Relaxed structures: MgCdS2

One point defect at a time was put into MgCdS2: Mg-on-Cd antisite; O interstitial. The perfect cell has 28 atoms. Its lattice was held, and the atoms relaxed.

MgCdS2 (R-3m), relaxed in vdW-DF-cx (SIESTA):
{"group": "R-3m", "cell": {"a": 3.78, "c": 18.504}, "sites": [["Cd", "3a", 0, 0, 0], ["Mg", "3b", 0, 0, 0.5], ["S", "6c", 0, 0, 0.2465]]}

A neutral Mg-on-Cd antisite in MgCdS2 (R-3m), 28-atom cell, relaxed in r2SCAN (VASP):
{"group": "R-3", "cell": {"a": 9.983, "c": 18.509}, "sites": [["Cd", "18f", 0.0489, 0.8097, 0.6664], ["Mg", "3a", 0, 0, 0], ["Mg", "3b", 0, 0, 0.5], ["Mg", "18f", 0.045, 0.8072, 0.1672], ["S", "6c", 0, 0, 0.2462], ["S", "18f", 0.0467, 0.8143, 0.9139], ["S", "18f", 0.0495, 0.8101, 0.4215]]}

A neutral Mg-on-Cd antisite in MgCdS2 (R-3m), 28-atom cell, relaxed in PBE (VASP):
{"group": "R-3", "cell": {"a": 10.051, "c": 18.615}, "sites": [["Cd", "18f", 0.049, 0.8097, 0.6664], ["Mg", "3a", 0, 0, 0], ["Mg", "3b", 0, 0, 0.5], ["Mg", "18f", 0.0448, 0.8068, 0.1673], ["S", "6c", 0, 0, 0.2461], ["S", "18f", 0.0466, 0.8146, 0.9138], ["S", "18f", 0.0496, 0.8102, 0.4216]]}

A neutral Mg-on-Cd antisite in MgCdS2 (R-3m), 28-atom cell, relaxed in vdW-DF-cx (SIESTA):
{"group": "R-3", "cell": {"a": 10.002, "c": 18.504}, "sites": [["Cd", "18f", 0.0486, 0.2387, 0.6665], ["Mg", "3a", 0, 0, 0], ["Mg", "3b", 0, 0, 0.5], ["Mg", "18f", 0.045, 0.2381, 0.1673], ["S", "6c", 0, 0, 0.247], ["S", "18f", 0.0463, 0.2331, 0.9144], ["S", "18f", 0.049, 0.2391, 0.4204]]}

A neutral O interstitial in MgCdS2 (R-3m), 28-atom cell, relaxed in r2SCAN (VASP):
29
Lattice="1.8866 5.4462 6.1697 -3.7732 4.3569 -6.1697 -5.6598 -1.0892 6.1697" pbc="T T T"
O -1.914 1.953 -2.075
S -3.802 4.448 -1.654
Cd -5.659 3.347 -0.083
Cd -1.923 3.423 -0.029
Cd -3.786 6.607 0.004
S -0.068 2.189 1.516
S -7.52 2.29 1.515
S -3.771 2.264 1.565
S -5.671 5.486 1.598
S -1.868 5.527 1.67
S -3.79 8.689 1.691
Mg -1.964 1.101 3.045
Mg -0.063 4.177 2.979
Mg -7.529 4.382 3.046
Mg -5.761 1.189 3.085
Mg -3.76 4.411 3.082
Mg -5.67 7.622 3.099
Mg -1.826 7.737 3.083
S -3.869 0.024 4.468
S -1.956 3.189 4.531
S -5.644 3.317 4.522
S -7.53 6.443 4.501
S -3.743 6.572 4.539
S -0.07 5.884 4.756
Cd -3.79 2.167 6.141
Cd -5.661 5.466 6.141
Cd -7.471 8.673 6.192
Cd -2.06 5.438 6.316
S -3.862 4.398 7.854

A neutral O interstitial in MgCdS2 (R-3m), 28-atom cell, relaxed in PBE (VASP):
29
Lattice="1.8995 5.4834 6.205 -3.799 4.3868 -6.205 -5.6986 -1.0967 6.205" pbc="T T T"
O -1.93 1.945 -2.08
S -3.827 4.48 -1.662
Cd -5.697 3.371 -0.084
Cd -1.938 3.47 -0.016
Cd -3.815 6.663 0.002
S -0.07 2.205 1.518
S -7.572 2.309 1.525
S -3.797 2.286 1.578
S -5.709 5.526 1.608
S -1.881 5.573 1.686
S -3.813 8.747 1.71
Mg -0.065 4.198 2.983
Mg -1.979 1.11 3.062
Mg -5.798 1.191 3.107
Mg -7.578 4.411 3.061
Mg -3.786 4.444 3.102
Mg -5.707 7.674 3.115
Mg -1.843 7.792 3.106
S -3.896 0.021 4.487
S -5.682 3.335 4.545
S -7.581 6.482 4.52
S -1.971 3.206 4.552
S -3.77 6.617 4.563
S -0.071 5.9 4.783
Cd -3.813 2.178 6.171
Cd -5.7 5.503 6.171
Cd -7.518 8.731 6.226
Cd -2.076 5.487 6.359
S -3.887 4.435 7.897

A neutral O interstitial in MgCdS2 (R-3m), 28-atom cell, relaxed in vdW-DF-cx (SIESTA):
29
Lattice="1.8901 5.4563 6.1679 -3.7803 4.3651 -6.1679 -5.6704 -1.0913 6.1679" pbc="T T T"
O -1.906 1.994 -2.018
S -3.814 4.479 -1.645
Cd -5.668 3.361 -0.088
Cd -1.927 3.432 -0.037
Cd -3.792 6.628 0.001
S -0.077 2.172 1.481
S -7.524 2.275 1.501
S -3.781 2.27 1.549
S -5.684 5.494 1.578
S -1.873 5.543 1.65
S -3.796 8.699 1.68
Mg -1.966 1.109 3.039
Mg -0.075 4.172 2.96
Mg -7.547 4.382 3.031
Mg -5.742 1.185 3.088
Mg -3.771 4.43 3.076
Mg -5.683 7.635 3.101
Mg -1.832 7.752 3.093
S -3.873 0.026 4.485
S -5.642 3.338 4.535
S -7.549 6.457 4.504
S -1.962 3.209 4.551
S -3.746 6.595 4.553
S -0.078 5.869 4.774
Cd -3.802 2.173 6.145
Cd -5.669 5.475 6.135
Cd -7.479 8.661 6.181
Cd -2.076 5.44 6.32
S -3.873 4.398 7.851
